Relaxed structures: CdBe3S3Se

One point defect at a time was put into CdBe3S3Se: S vacancy (site 3 of 3); Be interstitial. The perfect cell has 32 atoms. Its lattice was held, and the atoms relaxed.

A neutral S vacancy (site 3 of 3) in CdBe3S3Se (P3m1), 32-atom cell, relaxed in r2SCAN (VASP):
{"group": "P3m1", "cell": {"a": 7.284, "c": 12.26}, "sites": [["Be", "1a", 0, 0, 0.4775], ["Be", "1b", "1/3", "2/3", 0.2692], ["Be", "1c", "2/3", "1/3", 0.7217], ["Be", "3d", 0.0016, 0.5008, 0.4972], ["Be", "3d", 0.1661, 0.3323, 0.7194], ["Be", "3d", 0.3516, 0.1758, 0.2738], ["Cd", "1a", 0, 0, 0.9971], ["Cd", "3d", 0.5027, 0.0055, 0.9991], ["S", "1b", "1/3", "2/3", 0.1007], ["S", "1c", "2/3", "1/3", 0.5511], ["S", "3d", 0.1649, 0.3298, 0.5477], ["S", "3d", 0.329, 0.1645, 0.1076], ["S", "3d", 0.5, 0, 0.327], ["Se", "1a", 0, 0, 0.7853], ["Se", "3d", 0.0004, 0.5002, 0.7855]]}

A neutral S vacancy (site 3 of 3) in CdBe3S3Se (P3m1), 32-atom cell, relaxed in PBEsol (VASP):
{"group": "P3m1", "cell": {"a": 7.227, "c": 12.176}, "sites": [["Be", "1a", 0, 0, 0.4775], ["Be", "1b", "1/3", "2/3", 0.27], ["Be", "1c", "2/3", "1/3", 0.7218], ["Be", "3d", 0.0016, 0.5008, 0.4975], ["Be", "3d", 0.1662, 0.3324, 0.7194], ["Be", "3d", 0.3484, 0.1742, 0.2749], ["Cd", "1a", 0, 0, 0.996], ["Cd", "3d", 0.503, 0.006, 0.9992], ["S", "1b", "1/3", "2/3", 0.1005], ["S", "1c", "2/3", "1/3", 0.5505], ["S", "3d", 0.0005, 0.5002, 0.3268], ["S", "3d", 0.1645, 0.329, 0.547], ["S", "3d", 0.3281, 0.164, 0.1077], ["Se", "1a", 0, 0, 0.7846], ["Se", "3d", 0.0004, 0.5002, 0.7854]]}

A neutral Be interstitial in CdBe3S3Se (P3m1), 32-atom cell, relaxed in r2SCAN (VASP):
33
Lattice="3.6418 -6.3077 0 -7.2835 0 0 0 0 -12.2605" pbc="T T T"
Cd -3.721 -6.162 -11.963
Cd -1.884 -3.121 -12.034
Cd -5.401 -3.214 -11.944
Se -0.066 -6.278 -9.67
Se -1.889 -3.125 -9.464
Se 3.574 -6.294 -9.414
Se 1.736 -3.115 -9.402
Be -0.079 -4.184 -8.77
Be -5.518 -1.013 -8.763
Be -1.898 -1.027 -8.771
Be -3.713 -4.177 -8.711
S -0.067 -4.189 -6.708
S -5.51 -1.012 -6.705
S -1.896 -1.018 -6.708
S -3.697 -4.172 -6.638
Be -0.065 -6.279 -6.106
Be 3.586 -6.298 -6.056
Be -1.86 -3.112 -6.051
Be 1.745 -3.11 -6.057
S -0.063 -6.279 -4.075
S -1.833 -3.098 -3.988
S 1.739 -3.103 -3.997
S -0.051 -0.003 -3.995
Be -1.853 -5.227 -3.467
Be 1.736 -5.244 -3.494
Be -3.686 -2.047 -3.473
Be -0.036 -2.064 -3.184
S 1.781 -5.222 -1.483
S -1.912 -5.186 -1.437
S -3.678 -2.118 -1.447
Be -3.72 -4.184 -1.084
S 0.023 -2.045 -0.996
Cd -0.062 -6.282 -0.074

A neutral Be interstitial in CdBe3S3Se (P3m1), 32-atom cell, relaxed in PBEsol (VASP):
33
Lattice="3.6137 -6.2591 0 -7.2274 0 0 0 0 -12.1757" pbc="T T T"
Cd -1.852 -3.092 -11.97
Cd 3.526 -6.115 -11.884
Cd -5.357 -3.196 -11.86
Se -0.065 -6.23 -9.587
Se -1.879 -3.103 -9.41
Se 3.544 -6.245 -9.348
Se 1.72 -3.091 -9.333
Be -0.084 -4.157 -8.71
Be -3.686 -4.145 -8.654
Be -5.473 -1.001 -8.703
Be -1.89 -1.02 -8.712
S -0.068 -4.155 -6.654
S -5.47 -1.005 -6.651
S -1.88 -1.012 -6.655
S -3.668 -4.14 -6.586
Be -0.066 -6.231 -6.07
Be 3.557 -6.249 -6.021
Be -1.846 -3.088 -6.012
Be 1.731 -3.086 -6.023
S -0.064 -6.231 -4.043
S -1.817 -3.073 -3.951
S 1.728 -3.079 -3.963
S -0.05 -0.003 -3.961
Be -1.842 -5.184 -3.45
Be 1.725 -5.203 -3.484
Be -3.656 -2.036 -3.455
Be -0.034 -2.047 -3.162
S 1.755 -5.187 -1.474
S -1.893 -5.151 -1.421
S -3.647 -2.092 -1.429
Be -3.694 -4.152 -1.094
S 0.041 -2.023 -0.994
Cd -0.063 -6.231 -0.05
